Relaxed structures: Fe2S3

Biaxial strain was applied to Fe2S3 in the (0001) plane. Positive strain is tensile. The atoms and the rest of the lattice relaxed, so that the only stress is the imposed one.

Fe2S3 (R-3c), relaxed in PBE (VASP):
{"group": "R-3c", "cell": {"a": 5.835, "c": 14.001}, "sites": [["Fe", "12c", 0, 0, 0.1584], ["S", "18e", 0, 0.3183, 0.25]]}

Fe2S3 (R-3c), -0.8% biaxial strain in the (0001) plane, relaxed in PBE (VASP):
{"group": "R-3c", "cell": {"a": 5.788, "c": 14.103}, "sites": [["Fe", "12c", 0, 0, 0.1587], ["S", "18e", 0, 0.3195, 0.75]]}

Fe2S3 (R-3c), +0.8% biaxial strain in the (0001) plane, relaxed in PBE (VASP):
{"group": "R-3c", "cell": {"a": 5.882, "c": 13.904}, "sites": [["Fe", "12c", 0, 0, 0.158], ["S", "18e", 0, 0.3171, 0.25]]}

Fe2S3 (R-3c), +1.6% biaxial strain in the (0001) plane, relaxed in PBE (VASP):
{"group": "R-3c", "cell": {"a": 5.929, "c": 13.813}, "sites": [["Fe", "12c", 0, 0, 0.1577], ["S", "18e", 0, 0.3159, 0.75]]}

Fe2S3 (R-3c), +1.6% biaxial strain in the (0001) plane, other dimensions held, relaxed in PBE (VASP):
{"group": "R-3c", "cell": {"a": 5.929, "c": 14.001}, "sites": [["Fe", "12c", 0, 0, 0.1584], ["S", "18e", 0, 0.3158, 0.75]]}
